Relaxed structures: MoO3

In MoO3, every O atom was replaced by S or Se. Each began in the structure of MoO3, and the atoms and the lattice relaxed within its symmetry.

MoS3 (Pm-3m), unstable to distortion according to a learned potential, relaxed in PBEsol:
{"group": "Pm-3m", "cell": {"a": 4.632}, "sites": [["Mo", "1a", 0, 0, 0], ["S", "3d", 0, 0, 0.5]]}

MoSe3 (Pm-3m), unstable to distortion according to a learned potential, relaxed in PBEsol:
{"group": "Pm-3m", "cell": {"a": 4.884}, "sites": [["Mo", "1a", 0, 0, 0], ["Se", "3d", 0, 0, 0.5]]}
